Relaxed structures: Bi2AuCuS4

Biaxial strain was applied to Bi2AuCuS4 in the (001) plane. Positive strain is tensile. Indices refer to the conventional cell of the ordered crystal (Pm). The atoms and the rest of the lattice relaxed, so that the only stress is the imposed one.

Bi2AuCuS4 (Pm), unstable to distortion according to a learned potential, relaxed in PBEsol (GPAW):
{"group": "Pm", "cell": {"a": 6.385, "b": 4.002, "c": 6.985, "beta": 90.36}, "sites": [["Au", "1b", 0.6173, 0.5, 0.6507], ["Bi", "1a", 0.991, 0, 0.4995], ["Bi", "1b", 0.0147, 0.5, 0.0019], ["Cu", "1a", 0.5942, 0, 0.1705], ["S", "1a", 0.2398, 0, 0.1806], ["S", "1a", 0.7235, 0, 0.8614], ["S", "1b", 0.2266, 0.5, 0.6612], ["S", "1b", 0.7074, 0.5, 0.3075]]}

Bi2AuCuS4 (Pm), -1.5% biaxial strain in the (001) plane, relaxed in PBEsol (GPAW):
{"group": "Pm", "cell": {"a": 6.289, "b": 3.941, "c": 7.107, "beta": 90.2}, "sites": [["Au", "1b", 0.6195, 0.5, 0.3523], ["Bi", "1a", 0.9915, 0, 0.5009], ["Bi", "1b", 0.0135, 0.5, 0.9983], ["Cu", "1a", 0.5966, 0, 0.8316], ["S", "1a", 0.239, 0, 0.8183], ["S", "1a", 0.7202, 0, 0.1373], ["S", "1b", 0.2269, 0.5, 0.3368], ["S", "1b", 0.7073, 0.5, 0.6911]]}

Bi2AuCuS4 (Pm), -0.75% biaxial strain in the (001) plane, relaxed in PBEsol (GPAW):
{"group": "Pm", "cell": {"a": 6.337, "b": 3.971, "c": 7.045, "beta": 90.04}, "sites": [["Au", "1b", 0.6182, 0.5, 0.6493], ["Bi", "1a", 0.9912, 0, 0.4994], ["Bi", "1b", 0.0141, 0.5, 0.0019], ["Cu", "1a", 0.5955, 0, 0.1695], ["S", "1a", 0.2394, 0, 0.1811], ["S", "1a", 0.7221, 0, 0.862], ["S", "1b", 0.2267, 0.5, 0.662], ["S", "1b", 0.7073, 0.5, 0.3082]]}

Bi2AuCuS4 (Pm), +0.75% biaxial strain in the (001) plane, relaxed in PBEsol (GPAW):
{"group": "Pm", "cell": {"a": 6.433, "b": 4.031, "c": 6.927, "beta": 90.7}, "sites": [["Au", "1b", 0.6166, 0.5, 0.6521], ["Bi", "1a", 0.9911, 0, 0.4994], ["Bi", "1b", 0.0151, 0.5, 0.0018], ["Cu", "1a", 0.5929, 0, 0.1715], ["S", "1a", 0.24, 0, 0.1803], ["S", "1a", 0.7248, 0, 0.8611], ["S", "1b", 0.2264, 0.5, 0.6605], ["S", "1b", 0.7074, 0.5, 0.3068]]}

Bi2AuCuS4 (Pm), +1.5% biaxial strain in the (001) plane, relaxed in PBEsol (GPAW):
{"group": "Pm", "cell": {"a": 6.481, "b": 4.061, "c": 6.87, "beta": 91.06}, "sites": [["Au", "1b", 0.616, 0.5, 0.6536], ["Bi", "1a", 0.9913, 0, 0.4988], ["Bi", "1b", 0.0155, 0.5, 0.0013], ["Cu", "1a", 0.5917, 0, 0.1726], ["S", "1a", 0.2403, 0, 0.1798], ["S", "1a", 0.7259, 0, 0.8609], ["S", "1b", 0.2262, 0.5, 0.6598], ["S", "1b", 0.7075, 0.5, 0.3064]]}

Bi2AuCuS4 (Pm), +1.5% biaxial strain in the (001) plane, other dimensions held, relaxed in PBEsol (GPAW):
{"group": "Pm", "cell": {"a": 6.481, "b": 4.061, "c": 6.985, "beta": 90.36}, "sites": [["Au", "1b", 0.6185, 0.5, 0.6526], ["Bi", "1a", 0.993, 0, 0.4986], ["Bi", "1b", 0.0138, 0.5, 0.0009], ["Cu", "1a", 0.5921, 0, 0.1724], ["S", "1a", 0.2386, 0, 0.1785], ["S", "1a", 0.7253, 0, 0.8622], ["S", "1b", 0.2255, 0.5, 0.6598], ["S", "1b", 0.7074, 0.5, 0.3083]]}
